Relaxed structures: LaNiO3

In LaNiO3 at 2 GPa, every Ni atom was replaced by Mn or Fe. Each began in the structure of LaNiO3, and the atoms and the lattice relaxed at 2 GPa within its symmetry.

LaMnO3 (Pm-3m), at 2 GPa, spin-polarized, relaxed in PBE (VASP):
{"group": "Pm-3m", "cell": {"a": 3.886}, "sites": [["La", "1b", 0.5, 0.5, 0.5], ["Mn", "1a", 0, 0, 0], ["O", "3d", 0, 0, 0.5]]}
